Crystal record: In2Ga2AlN5 (Imm2)

The starting structure is that of GaN (F-43m), with 1/5 of the Ga replaced by Al and 2/5 of the Ga replaced by In in one ordered arrangement.

PBEsol: plane-wave DFT (VASP), gave the structure
HSE06@PBE: hybrid DFT (GPAW), at the PBEsol geometry
MACE-MPA-0: machine-learned potential, relaxed for itself

Computing times, on virtual CPUs of a shared server
Method | k-points | One run
PBEsol (VASP) | 8×8×8 | not given
r2SCAN (VASP) | 8×8×8 | not given
HSE06@PBE (GPAW) | 5×5×5 | 27 min on 8 CPUs
MACE-MPA-0 | n/a | under 1 s on 1 CPU
One run is the wall time to compute the 10-atom cell from scratch, at fixed geometry with those k-points, plus any analysis of its bands, orbitals and charges, which differs between methods.

The crystal is orthorhombic (Imm2). Its primitive cell in JSON:
{"lattice_angstrom": [[0.0, -3.283, 0.0], [0.0, 0.0, 4.6884], [-8.2283, 1.6415, 2.3442]], "species": ["N", "N", "N", "N", "N", "Al", "Ga", "Ga", "In", "In"], "fractional": [[0.5976, 0.1925, 0.1952], [0.2085, 0.5202, 0.417], [0.7915, 0.9372, 0.583], [0.4024, 0.3877, 0.8048], [0.0, 0.7155, 0.0], [0.5, 0.5045, 0.0], [0.7006, 0.2959, 0.4013], [0.2994, 0.6971, 0.5987], [0.1023, 0.8974, 0.2047], [0.8977, 0.102, 0.7953]]}

Property | Method and value
Band gap (eV) | PBEsol gives 0.88, HSE06@PBE gives 2.00
Formation energy (eV/atom) | PBEsol gives −0.524, MACE-MPA-0 gives −0.456
Volume per atom (Å³) | PBEsol gives 12.66, MACE-MPA-0 gives 12.96
Bulk modulus (GPa) | MACE-MPA-0 gives 143
Harmonic-mean electron mass (m_e) | PBEsol gives 0.119

In PBEsol the gap is direct; the valence edge is mainly N p; the conduction edge is mainly N s and In s. The tight-binding model GFN1-xTB disagrees on the bulk modulus, giving 90 GPa.

At 0 K, MACE-MPA-0 finds no imaginary vibration in a supercell of 80 atoms.